Orthorhombic IrCo5 from first principles

The starting structure is that of Co (P6_3/mmc), with 1/6 of the Co replaced by Ir in one ordered arrangement.

How was it computed?
We optimised the atoms and lattice with plane-wave PBE in VASP, keeping the symmetry. For comparison we relaxed it with the machine-learned potential SevenNet-l3i5.

Computing times, on virtual CPUs of a shared server
Method | k-points | One run
PBE (VASP) | 13×9×13 | 2.5 min on 8 CPUs
SevenNet-l3i5 | n/a | under 1 s on 1 CPU
One run is the wall time to compute the 6-atom cell from scratch, at fixed geometry with those k-points, plus any analysis of its bands, orbitals and charges, which differs between methods.

The density of states is a broadened average over interpolated bands, and can be 20% or more from the value at the Fermi level itself. The spins were started parallel, and another order may lie lower.

Where are the atoms?
data_IrCo5
_symmetry_space_group_name_H-M 'Amm2'
_symmetry_Int_Tables_number 38
_cell_length_a 4.097
_cell_length_b 2.577
_cell_length_c 13.159
_cell_angle_alpha 90
_cell_angle_beta 90
_cell_angle_gamma 90
loop_
_atom_site_label
_atom_site_fract_x
_atom_site_fract_y
_atom_site_fract_z
Co1 0 0 0.8894
Co2 0.5 0 0.4394
Co3 0 0 0.2273
Co4 0.5 0 0.7809
Co5 0 0 0.5528
Ir1 0.5 0 0.1102

What does the calculation predict?
Property | Method and value
Formation energy (eV/atom) | PBE gives 0.019, SevenNet-l3i5 gives 0.009
Spin moment per atom (μB) | PBE gives 1.38
Volume per atom (Å³) | PBE gives 11.58, SevenNet-l3i5 gives 11.63
Bulk modulus (GPa) | SevenNet-l3i5 gives 197
Density of states at E_F (states/eV per atom) | PBE gives 1.10

It has no band gap in PBE, and the states at the Fermi level are mainly Co d. In Quantum ESPRESSO, PBE gives a density of states at E_F of 1.01 states/eV per atom.

What is known of its stability?
At 0 K, SevenNet-l3i5 finds no imaginary vibration in a supercell of 48 atoms.